Relaxed structures: Ag2Te2S

In Ag2Te2S, one Te atom in 12 (next to 3 Ag and 1 Te) was replaced by Se or Bi. All runs used one cell of 30 atoms, in which the atoms and the lattice relaxed.

Ag2Te2S (P-1), relaxed in r2SCAN:
{"group": "P-1", "cell": {"a": 4.332, "b": 7.246, "c": 8.975, "alpha": 89.11, "beta": 76.15, "gamma": 89.85}, "sites": [["Ag", "2i", 0.0657, 0.115, 0.8659], ["Ag", "2i", 0.3335, 0.3168, 0.3301], ["S", "2i", 0.368, 0.9547, 0.267], ["Te", "2i", 0.0543, 0.6449, 0.8939], ["Te", "2i", 0.2763, 0.6991, 0.4501]]}

Ag2Te2S (P-1), relaxed in PBEsol:
{"group": "P-1", "cell": {"a": 4.254, "b": 7.089, "c": 8.906, "alpha": 90.2, "beta": 103.81, "gamma": 90.13}, "sites": [["Ag", "2i", 0.0699, 0.1102, 0.1359], ["Ag", "2i", 0.3368, 0.3186, 0.6721], ["S", "2i", 0.3644, 0.9583, 0.7318], ["Te", "2i", 0.0531, 0.6488, 0.107], ["Te", "2i", 0.2729, 0.6948, 0.5477]]}

Ag2Te2S (P-1), relaxed in r2SCAN+D3(BJ):
{"group": "P-1", "cell": {"a": 4.291, "b": 7.181, "c": 8.934, "alpha": 89.29, "beta": 76.19, "gamma": 89.87}, "sites": [["Ag", "2i", 0.0653, 0.1152, 0.866], ["Ag", "2i", 0.3338, 0.3187, 0.33], ["S", "2i", 0.3682, 0.9574, 0.2672], ["Te", "2i", 0.0544, 0.6447, 0.8934], ["Te", "2i", 0.2763, 0.6994, 0.4496]]}

Ag2Te2S (P-1), relaxed in HSE06:
{"group": "P-1", "cell": {"a": 4.328, "b": 7.257, "c": 9.026, "alpha": 87.9, "beta": 76.3, "gamma": 89.86}, "sites": [["Ag", "2i", 0.0679, 0.1201, 0.8635], ["Ag", "2i", 0.3341, 0.3161, 0.3279], ["S", "2i", 0.3659, 0.9513, 0.2701], ["Te", "2i", 0.0532, 0.6465, 0.8966], ["Te", "2i", 0.2759, 0.6956, 0.4522]]}

Ag2Te2S (P-1), relaxed in HSE03:
{"group": "P-1", "cell": {"a": 4.342, "b": 7.265, "c": 9.016, "alpha": 88.06, "beta": 76.22, "gamma": 89.84}, "sites": [["Ag", "2i", 0.0677, 0.1195, 0.8634], ["Ag", "2i", 0.3343, 0.3161, 0.3277], ["S", "2i", 0.3661, 0.9507, 0.2698], ["Te", "2i", 0.0534, 0.6462, 0.8959], ["Te", "2i", 0.2755, 0.6959, 0.4527]]}

Se substituting for Te (next to 3 Ag and 1 Te) in Ag2Te2S (P-1), 1 in 12, relaxed in r2SCAN:
30
Lattice="0.144 4.3066 -7.239 -8.6382 -2.17 0.011 -0.126 8.6417 7.2562" pbc="T T T"
Ag -7.378 2.154 -6.389
Te -4.653 4.292 -5.044
Te -0.739 4.31 -4.552
Se -7.687 2.146 -2.583
Te -7.662 6.449 -2.544
Ag -5.803 0.053 -2.326
Ag -5.817 4.246 -2.305
Ag -5.716 8.633 -2.271
Te -3.851 2.167 -2.184
Te -3.849 6.436 -2.147
Ag -1.045 4.293 -0.935
Ag -1.151 8.616 -0.822
S -2.309 2.205 -0.303
S -2.257 6.428 -0.324
S -2.263 10.795 -0.288
S -6.322 -0.018 0.299
S -6.345 4.296 0.328
S -6.338 8.63 0.341
Ag -7.465 2.128 0.859
Ag -7.479 6.465 0.86
Te -4.791 4.297 2.194
Te -4.788 8.64 2.204
Ag -2.863 2.134 2.346
Ag -2.894 6.462 2.3
Ag -2.846 10.806 2.326
Te -0.949 4.305 2.57
Te -0.952 8.628 2.591
Te -7.804 6.496 4.714
Te -3.971 6.504 5.092
Ag -1.314 8.678 6.418

Se substituting for Te (next to 3 Ag and 1 Te) in Ag2Te2S (P-1), 1 in 12, relaxed in PBEsol:
30
Lattice="0.0968 4.2304 -7.0862 -8.5626 -2.1178 -0.0359 -0.0991 8.4872 7.1018" pbc="T T T"
Ag -7.364 2.117 -6.366
Te -4.638 4.224 -4.926
Te -0.765 4.239 -4.484
Se -7.627 2.112 -2.54
Te -7.618 6.347 -2.501
Ag -5.785 0.064 -2.328
Ag -5.812 4.173 -2.298
Ag -5.709 8.484 -2.266
Te -3.844 2.135 -2.185
Te -3.855 6.315 -2.153
Ag -1.039 4.226 -0.87
Ag -1.184 8.476 -0.776
S -2.302 2.182 -0.269
S -2.255 6.314 -0.305
S -2.287 10.612 -0.269
S -6.252 -0.021 0.227
S -6.282 4.23 0.259
S -6.289 8.484 0.268
Ag -7.353 2.09 0.792
Ag -7.409 6.354 0.772
Te -4.728 4.224 2.158
Ag -2.852 6.351 2.239
Te -4.73 8.5 2.154
Ag -2.81 2.099 2.295
Ag -2.807 10.628 2.278
Te -0.933 4.234 2.478
Te -0.955 8.479 2.507
Te -7.718 6.388 4.608
Te -3.942 6.4 4.919
Ag -1.332 8.535 6.279

Se substituting for Te (next to 3 Ag and 1 Te) in Ag2Te2S (P-1), 1 in 12, relaxed in HSE06:
30
Lattice="0.221 4.3046 -7.2358 -8.7129 -2.1711 0.1001 -0.1995 8.6358 7.2518" pbc="T T T"
Ag -7.358 2.152 -6.29
Te -4.63 4.284 -4.975
Te -0.683 4.313 -4.573
Se -7.788 2.146 -2.491
Te -7.71 6.445 -2.457
Ag -5.846 0.062 -2.256
Te -3.872 2.174 -2.184
Ag -5.872 4.234 -2.244
Ag -5.756 8.626 -2.206
Te -3.876 6.429 -2.128
Ag -1.079 4.292 -0.931
Ag -1.153 8.605 -0.85
S -2.362 2.194 -0.309
S -2.305 6.434 -0.316
S -2.296 10.782 -0.294
S -6.36 -0.015 0.384
S -6.362 4.293 0.423
S -6.363 8.623 0.435
Ag -7.512 2.132 0.981
Ag -7.524 6.457 0.974
Te -4.821 4.291 2.269
Ag -2.915 6.462 2.337
Te -4.834 8.635 2.286
Ag -2.869 10.795 2.336
Ag -2.894 2.127 2.377
Te -0.96 4.299 2.567
Te -0.958 8.62 2.588
Te -7.93 6.486 4.803
Te -4.074 6.494 5.109
Ag -1.408 8.67 6.376

Bi substituting for Te (next to 3 Ag and 1 Te) in Ag2Te2S (P-1), 1 in 12, relaxed in r2SCAN:
30
Lattice="0.0975 4.349 -7.2433 -8.6988 -2.1568 -0.0264 -0.1233 8.6961 7.2416" pbc="T T T"
Ag -7.414 2.167 -6.372
Te -4.724 4.375 -5.07
Te -0.818 4.332 -4.591
Te -7.773 6.495 -2.562
Bi -7.616 2.188 -2.491
Ag -5.863 8.718 -2.362
Ag -5.734 4.442 -2.292
Te -3.955 2.169 -2.18
Te -3.869 6.563 -2.216
Ag -1.253 4.319 -0.83
Ag -1.215 8.774 -0.809
S -2.338 2.144 -0.363
S -2.286 6.527 -0.375
S -2.394 10.917 -0.332
S -6.387 -0.007 0.319
S -6.42 4.363 0.308
S -6.411 8.701 0.278
Ag -7.6 2.167 0.742
Ag -7.581 6.534 0.794
Te -4.83 4.34 2.142
Te -4.833 8.697 2.119
Ag -2.911 6.517 2.233
Ag -2.854 2.17 2.283
Ag -2.95 10.898 2.32
Te -0.958 4.341 2.582
Te -1.008 8.74 2.551
Te -7.887 6.598 4.628
Ag -5.871 8.629 4.912
Te -3.997 6.522 5.004
Ag -1.242 8.682 6.449

Bi substituting for Te (next to 3 Ag and 1 Te) in Ag2Te2S (P-1), 1 in 12, relaxed in PBEsol:
30
Lattice="0.0499 4.2627 -7.0564 -8.6727 -2.1098 -0.0801 -0.0834 8.5298 7.0582" pbc="T T T"
Ag -7.363 2.115 -6.174
Te -4.721 4.3 -4.943
Te -0.904 4.242 -4.514
Bi -7.562 2.145 -2.519
Te -7.779 6.371 -2.514
Ag -5.721 4.379 -2.258
Te -3.972 2.124 -2.156
Te -3.899 6.474 -2.23
Ag -1.274 4.264 -0.913
Ag -1.244 8.611 -0.754
S -2.307 2.121 -0.357
S -2.31 6.41 -0.364
S -2.407 10.717 -0.295
S -6.424 4.277 0.234
S -6.357 8.535 0.211
S -6.371 0.004 0.252
Ag -7.622 2.123 0.594
Ag -7.551 6.427 0.688
Te -4.799 4.263 2.066
Te -4.793 8.511 2.098
Ag -2.829 2.147 2.184
Ag -2.867 6.389 2.165
Ag -2.937 10.668 2.269
Te -0.959 4.267 2.483
Te -0.997 8.563 2.462
Te -7.846 6.459 4.507
Ag -5.975 4.291 4.678
Te -3.963 6.364 4.829
Ag -5.822 8.43 4.786
Ag -1.151 8.519 6.427

Bi substituting for Te (next to 3 Ag and 1 Te) in Ag2Te2S (P-1), 1 in 12, relaxed in r2SCAN+D3(BJ):
30
Lattice="0.0798 4.3063 -7.1533 -8.6876 -2.1296 -0.0436 -0.114 8.6086 7.1501" pbc="T T T"
Ag -7.4 2.137 -6.271
Te -4.737 4.343 -5.011
Te -0.841 4.286 -4.529
Bi -7.575 2.169 -2.5
Te -7.785 6.432 -2.545
Ag -5.72 4.416 -2.268
Te -3.871 6.522 -2.195
Te -3.946 2.149 -2.139
Ag -1.244 4.278 -0.899
Ag -1.228 8.704 -0.792
S -2.28 6.459 -0.37
S -2.321 2.129 -0.34
S -2.422 10.818 -0.304
S -6.393 8.614 0.233
S -6.375 -0.009 0.288
S -6.437 4.327 0.278
Ag -7.615 2.137 0.685
Ag -7.587 6.487 0.776
Te -4.83 4.295 2.087
Te -4.83 8.605 2.082
Ag -2.907 6.449 2.196
Ag -2.839 2.152 2.264
Ag -2.959 10.791 2.316
Te -0.957 4.306 2.542
Te -1.02 8.652 2.525
Te -7.881 6.539 4.561
Ag -5.985 4.332 4.758
Ag -5.844 8.531 4.834
Te -3.981 6.442 4.928
Ag -1.211 8.589 6.414

Bi substituting for Te (next to 3 Ag and 1 Te) in Ag2Te2S (P-1), 1 in 12, relaxed in HSE06:
30
Lattice="0.1808 4.3672 -7.2631 -8.7245 -2.1727 0.0691 -0.1928 8.7184 7.2533" pbc="T T T"
Ag -7.343 2.18 -6.261
Te -4.651 4.395 -5.014
Te -0.744 4.344 -4.578
Te -7.762 6.483 -2.483
Bi -7.608 2.191 -2.387
Ag -5.87 8.745 -2.299
Te -3.986 2.165 -2.187
Ag -5.714 4.465 -2.223
Te -3.852 6.579 -2.199
Ag -1.296 4.313 -0.826
Ag -1.204 8.795 -0.849
S -2.394 2.141 -0.379
S -2.28 6.542 -0.378
S -2.393 10.94 -0.359
S -6.383 -0.015 0.416
S -6.417 4.365 0.4
S -6.419 8.725 0.367
Ag -7.602 2.166 0.872
Ag -7.58 6.543 0.916
Te -4.855 4.35 2.228
Te -4.846 8.712 2.179
Ag -2.867 2.178 2.319
Ag -2.9 6.533 2.261
Ag -2.972 10.927 2.313
Te -0.966 4.333 2.584
Te -1.016 8.798 2.551
Te -7.975 6.646 4.735
Te -4.066 6.536 5.017
Ag -5.936 8.633 4.98
Ag -1.343 8.704 6.428

Bi substituting for Te (next to 3 Ag and 1 Te) in Ag2Te2S (P-1), 1 in 12, relaxed in HSE03:
30
Lattice="0.172 4.3714 -7.2644 -8.7287 -2.1759 0.0577 -0.1842 8.7345 7.2593" pbc="T T T"
Ag -7.356 2.181 -6.276
Te -4.658 4.397 -5.022
Te -0.757 4.351 -4.586
Te -7.767 6.498 -2.493
Bi -7.618 2.193 -2.402
Ag -5.876 8.758 -2.302
Te -3.988 2.17 -2.189
Ag -5.725 4.468 -2.232
Te -3.864 6.59 -2.205
Ag -1.294 4.326 -0.828
Ag -1.205 8.804 -0.842
S -2.389 2.148 -0.382
S -2.291 6.555 -0.38
S -2.392 10.955 -0.359
S -6.388 -0.014 0.408
S -6.419 4.372 0.396
S -6.418 8.739 0.369
Ag -7.608 2.17 0.854
Ag -7.58 6.554 0.905
Te -4.85 4.357 2.224
Te -4.841 8.729 2.183
Ag -2.867 2.18 2.314
Ag -2.9 6.543 2.263
Ag -2.962 10.945 2.317
Te -0.967 4.343 2.587
Te -1.014 8.804 2.555
Te -7.969 6.649 4.729
Te -4.065 6.546 5.021
Ag -5.935 8.65 4.982
Ag -1.335 8.722 6.44
